Crystal record: BaNbRhAs2 (I-4m2)

BaNbRhAs2 was derived from BaNbNiAs2 (I-4m2) by replacing Ni by Rh.

Method
We optimised the atoms and lattice with plane-wave r2SCAN in our DFT code, keeping the symmetry. For comparison we relaxed it with PBEsol (our DFT code).

Computing times, on virtual CPUs of a shared AMD EPYC server
Method | k-points | One run
r2SCAN (our DFT code) | 10×10×10 | 1.7 min on 1 CPU
PBEsol (our DFT code) | 10×10×10 | 55 s on 1 CPU
r2SCAN-L (VASP) | 10×10×10 | not given
rSCAN (VASP) | 10×10×10 | not given
HSE06 (our DFT code) | 8×8×8 | 78 s on 6 CPUs
One run is the wall time to compute the 5-atom cell from scratch, at fixed geometry with those k-points, plus any analysis of its bands, orbitals and charges, which differs between methods.

The plasma energy is the unscreened one, from the bands' slopes on the Fermi surface, which was sampled on a fine grid of its own, and not on the k-mesh. It is not the plasmon's energy, which is shifted by transitions between bands. Among metals that have been measured, Drude fits to optical data mostly come within 10% of such values for simple and noble metals. They are up to about 40% lower for transition metals and their compounds, and lower still for strongly correlated ones. The mean over directions is a root mean square, and can be far from the value in any one direction: here the values in the basal plane and along c differ by a factor of up to 1.6. The product ρλ of resistivity and mean free path follows from the Fermi surface alone, which was sampled on a fine grid of its own, and not on the k-mesh. It assumes one mean free path λ for all electrons, and gives neither ρ nor λ by itself. The smaller it is, the less resistivity a thin film's or wire's surfaces add. As a guide to real films it is rough: among metals that have been measured, fits to resistivity against thickness match it for some, and are larger for most, at times tenfold. The mean over directions is a harmonic one, and can be far from the value in any one direction: here the values in the basal plane and along c differ by a factor of up to 2.0.

Structure
The crystal is tetragonal (I-4m2). Its primitive cell in fractional coordinates:
a, b, c = 4.099, 4.099, 7.386 Å; α, β, γ = 106.11°, 73.89°, 90°
Rh 0.75 0.75 0.5
As 0.3618 0.6382 0.2763
As 0.6382 0.3618 0.7237
Nb 0.25 0.25 0.5
Ba 0 0 0

Properties
Formation energy (eV/atom): r2SCAN gives −0.936, PBEsol gives −0.807
Volume per atom (Å³): r2SCAN gives 22.83, PBEsol gives 21.94
Drude plasma energy (mean over directions), in eV: r2SCAN gives 1.90, PBEsol gives 1.88
Resistivity times mean free path, ρλ (mean over directions), in 10⁻¹⁶ Ω m²: r2SCAN gives 34.4, PBEsol gives 33.9

It has no band gap in r2SCAN, and the states at the Fermi level are mainly Nb d and Rh d. It has none in HSE06 either.

Stability
At 0 K, r2SCAN finds no imaginary vibration in a supercell of 320 atoms.